Relaxed structures: ZrB2

In ZrB2, one Zr atom in 8 was replaced by Ga, Rh or Er. All runs used one cell of 24 atoms, in which the atoms and the lattice relaxed.

ZrB2 (P6/mmm), relaxed in MS1 (VASP):
{"group": "P6/mmm", "cell": {"a": 3.154, "c": 3.565}, "sites": [["B", "2d", "1/3", "2/3", 0.5], ["Zr", "1a", 0, 0, 0]]}

ZrB2 (P6/mmm), relaxed in HISS (our DFT code):
{"group": "P6/mmm", "cell": {"a": 3.152, "c": 3.517}, "sites": [["B", "2d", "1/3", "2/3", 0.5], ["Zr", "1a", 0, 0, 0]]}

Ga substituting for Zr in ZrB2 (P6/mmm), 1 in 8, relaxed in r2SCAN (our DFT code):
{"group": "P6/mmm", "cell": {"a": 6.271, "c": 7.18}, "sites": [["B", "4h", "1/3", "2/3", 0.2505], ["B", "12o", 0.1664, 0.3327, 0.2517], ["Ga", "1a", 0, 0, 0], ["Zr", "1b", 0, 0, 0.5], ["Zr", "3f", 0, 0.5, 0], ["Zr", "3g", 0, 0.5, 0.5]]}

Ga substituting for Zr in ZrB2 (P6/mmm), 1 in 8, relaxed in PBEsol (our DFT code):
{"group": "P6/mmm", "cell": {"a": 6.249, "c": 7.085}, "sites": [["B", "4h", "1/3", "2/3", 0.2503], ["B", "12o", 0.1664, 0.3328, 0.2517], ["Ga", "1a", 0, 0, 0], ["Zr", "1b", 0, 0, 0.5], ["Zr", "3f", 0, 0.5, 0], ["Zr", "3g", 0, 0.5, 0.5]]}

Ga substituting for Zr in ZrB2 (P6/mmm), 1 in 8, relaxed in LDA (Quantum ESPRESSO):
{"group": "P6/mmm", "cell": {"a": 6.207, "c": 7.05}, "sites": [["B", "4h", "1/3", "2/3", 0.2503], ["B", "12o", 0.1665, 0.3329, 0.2517], ["Ga", "1a", 0, 0, 0], ["Zr", "1b", 0, 0, 0.5], ["Zr", "3f", 0, 0.5, 0], ["Zr", "3g", 0, 0.5, 0.5]]}

Ga substituting for Zr in ZrB2 (P6/mmm), 1 in 8, relaxed in r2SCAN+SOC (our DFT code):
{"group": "P6/mmm", "cell": {"a": 6.271, "c": 7.179}, "sites": [["B", "4h", "1/3", "2/3", 0.2506], ["B", "12o", 0.1664, 0.3328, 0.2517], ["Ga", "1a", 0, 0, 0], ["Zr", "1b", 0, 0, 0.5], ["Zr", "3f", 0, 0.5, 0], ["Zr", "3g", 0, 0.5, 0.5]]}

Ga substituting for Zr in ZrB2 (P6/mmm), 1 in 8, relaxed in MS1 (VASP):
{"group": "P6/mmm", "cell": {"a": 6.245, "c": 7.221}, "sites": [["B", "4h", "1/3", "2/3", 0.251], ["B", "12o", 0.1665, 0.3331, 0.2527], ["Ga", "1a", 0, 0, 0], ["Zr", "1b", 0, 0, 0.5], ["Zr", "3f", 0, 0.5, 0], ["Zr", "3g", 0, 0.5, 0.5]]}

Ga substituting for Zr in ZrB2 (P6/mmm), 1 in 8, relaxed in HISS (our DFT code):
{"group": "P6/mmm", "cell": {"a": 6.241, "c": 7.105}, "sites": [["B", "4h", "1/3", "2/3", 0.2505], ["B", "12o", 0.1663, 0.3326, 0.2514], ["Ga", "1a", 0, 0, 0], ["Zr", "1b", 0, 0, 0.5], ["Zr", "3f", 0, 0.5, 0], ["Zr", "3g", 0, 0.5, 0.5]]}

Ga substituting for Zr in ZrB2 (P6/mmm), 1 in 8, relaxed in HSE06 (our DFT code):
{"group": "P6/mmm", "cell": {"a": 6.258, "c": 7.12}, "sites": [["B", "4h", "1/3", "2/3", 0.2505], ["B", "12o", 0.1664, 0.3328, 0.2516], ["Ga", "1a", 0, 0, 0], ["Zr", "1b", 0, 0, 0.5], ["Zr", "3f", 0, 0.5, 0], ["Zr", "3g", 0, 0.5, 0.5]]}

Rh substituting for Zr in ZrB2 (P6/mmm), 1 in 8, relaxed in r2SCAN (our DFT code):
{"group": "P6/mmm", "cell": {"a": 6.301, "c": 7.062}, "sites": [["B", "4h", "1/3", "2/3", 0.2491], ["B", "12o", 0.1668, 0.3336, 0.2503], ["Rh", "1a", 0, 0, 0], ["Zr", "1b", 0, 0, 0.5], ["Zr", "3f", 0, 0.5, 0], ["Zr", "3g", 0, 0.5, 0.5]]}

Rh substituting for Zr in ZrB2 (P6/mmm), 1 in 8, relaxed in PBEsol (our DFT code):
{"group": "P6/mmm", "cell": {"a": 6.277, "c": 6.97}, "sites": [["B", "4h", "1/3", "2/3", 0.2489], ["B", "12o", 0.1668, 0.3337, 0.2502], ["Rh", "1a", 0, 0, 0], ["Zr", "1b", 0, 0, 0.5], ["Zr", "3f", 0, 0.5, 0], ["Zr", "3g", 0, 0.5, 0.5]]}

Rh substituting for Zr in ZrB2 (P6/mmm), 1 in 8, relaxed in LDA (Quantum ESPRESSO):
{"group": "P6/mmm", "cell": {"a": 6.237, "c": 6.934}, "sites": [["B", "4h", "1/3", "2/3", 0.2488], ["B", "12o", 0.1668, 0.3337, 0.2501], ["Rh", "1a", 0, 0, 0], ["Zr", "1b", 0, 0, 0.5], ["Zr", "3f", 0, 0.5, 0], ["Zr", "3g", 0, 0.5, 0.5]]}

Rh substituting for Zr in ZrB2 (P6/mmm), 1 in 8, relaxed in r2SCAN+SOC (our DFT code):
{"group": "P6/mmm", "cell": {"a": 6.302, "c": 7.06}, "sites": [["B", "4h", "1/3", "2/3", 0.2492], ["B", "12o", 0.1668, 0.3337, 0.2504], ["Rh", "1a", 0, 0, 0], ["Zr", "1b", 0, 0, 0.5], ["Zr", "3f", 0, 0.5, 0], ["Zr", "3g", 0, 0.5, 0.5]]}

Rh substituting for Zr in ZrB2 (P6/mmm), 1 in 8, relaxed in MS1 (VASP):
{"group": "P6/mmm", "cell": {"a": 6.271, "c": 7.094}, "sites": [["B", "4h", "1/3", "2/3", 0.2489], ["B", "12o", 0.1665, 0.333, 0.2503], ["Rh", "1a", 0, 0, 0], ["Zr", "1b", 0, 0, 0.5], ["Zr", "3f", 0, 0.5, 0], ["Zr", "3g", 0, 0.5, 0.5]]}

Rh substituting for Zr in ZrB2 (P6/mmm), 1 in 8, relaxed in HISS (our DFT code):
{"group": "P6/mmm", "cell": {"a": 6.278, "c": 6.977}, "sites": [["B", "4h", "1/3", "2/3", 0.2495], ["B", "12o", 0.1671, 0.3341, 0.2507], ["Rh", "1a", 0, 0, 0], ["Zr", "1b", 0, 0, 0.5], ["Zr", "3f", 0, 0.5, 0], ["Zr", "3g", 0, 0.5, 0.5]]}

Rh substituting for Zr in ZrB2 (P6/mmm), 1 in 8, relaxed in HSE06 (our DFT code):
{"group": "P6/mmm", "cell": {"a": 6.292, "c": 6.992}, "sites": [["B", "4h", "1/3", "2/3", 0.2494], ["B", "12o", 0.167, 0.3341, 0.2507], ["Rh", "1a", 0, 0, 0], ["Zr", "1b", 0, 0, 0.5], ["Zr", "3f", 0, 0.5, 0], ["Zr", "3g", 0, 0.5, 0.5]]}
